LuBSe3 (R-3c)

LuBSe3 was modelled from LuBO3 (R-3c) by replacing O by Se.

Structure relaxed by PBEsol in the program VASP. Also run on that structure: the hybrid HSE06@PBE (GPAW). Relaxed separately: the machine-learned potential PET-OMAD-S.

Computing times, on virtual CPUs of a shared Intel Xeon server
Method | k-points | One run
PBEsol (VASP) | 5×5×5 | not given
TPSS (VASP) | 5×5×5 | not given
HSE06@PBE (GPAW) | 3×3×3 | 4.1 min on 6 CPUs
PET-OMAD-S | n/a | under 1 s on 1 CPU
One run is the wall time to compute the 10-atom cell from scratch, at fixed geometry with those k-points, plus any analysis of its bands, orbitals and charges, which differs between methods.

The thermal expansion is from quasi-harmonic theory to first order, for the perfect crystal. Against 85 measured crystals, PBEsol's mean coefficient was typically 8% off in insulators and 12% in metals, mostly too low, and one time in ten a quarter off or more. The phonons were computed in supercells, with k-meshes of their own. The learned potential's expansion is only a rough guide: typically 10% off PBEsol's, and at times a third or more.

{"space_group": "R-3c (No. 167, hexagonal axes)", "abc_angstrom": [6.397, 6.397, 20.034], "angles": [90, 90, 120], "sites": [["B", "6a", 0, 0, 0.25], ["Se", "18e", 0, 0.6955, 0.25], ["Lu", "6b", 0, 0, 0]]}

At 0 K, PBEsol finds a vibration that is very soft or unstable, though PBEsol in the program GPAW finds no imaginary vibration at the zone centre.

Band gap (eV): PBEsol gives 1.55, HSE06@PBE gives 2.56
Formation energy (eV/atom): PBEsol gives −0.802
Volume per atom (Å³): PBEsol gives 23.67, PET-OMAD-S gives 23.72
Mean linear thermal expansion coefficient at 300 K (10⁻⁶/K): PBEsol gives 3.57, PET-OMAD-S gives 14.87

In PBEsol the gap is indirect; the valence edge is mainly Se p; the conduction edge is mainly B p and Lu d.